Relaxed structures: In2Ga2SSe3

In In2Ga2SSe3, every In atom was replaced by Ag, Hg or Tl. Each began in the structure of In2Ga2SSe3, and the atoms and the lattice relaxed within its symmetry.

Ag2Ga2SSe3 (P3m1), unstable to distortion according to a learned potential, relaxed in PBE+D3(BJ) (GPAW):
{"group": "P3m1", "cell": {"a": 3.82, "c": 15.632}, "sites": [["Ag", "1a", 0, 0, 0.1591], ["Ag", "1a", 0, 0, 0.3372], ["Ga", "1c", "2/3", "1/3", 0.6757], ["Ga", "1c", "2/3", "1/3", 0.8333], ["S", "1a", 0, 0, 0.8962], ["Se", "1a", 0, 0, 0.6017], ["Se", "1c", "2/3", "1/3", 0.0863], ["Se", "1c", "2/3", "1/3", 0.4105]]}

Hg2Ga2SSe3 (P3m1), held on the lattice of In2Ga2SSe3, relaxed in PBE+D3(BJ) (GPAW):
{"group": "P3m1", "cell": {"a": 3.852, "c": 16.24}, "sites": [["Ga", "1c", "2/3", "1/3", 0.6776], ["Ga", "1c", "2/3", "1/3", 0.8299], ["Hg", "1a", 0, 0, 0.1644], ["Hg", "1a", 0, 0, 0.3332], ["S", "1a", 0, 0, 0.8901], ["Se", "1a", 0, 0, 0.6067], ["Se", "1c", "2/3", "1/3", 0.0752], ["Se", "1c", "2/3", "1/3", 0.4228]]}
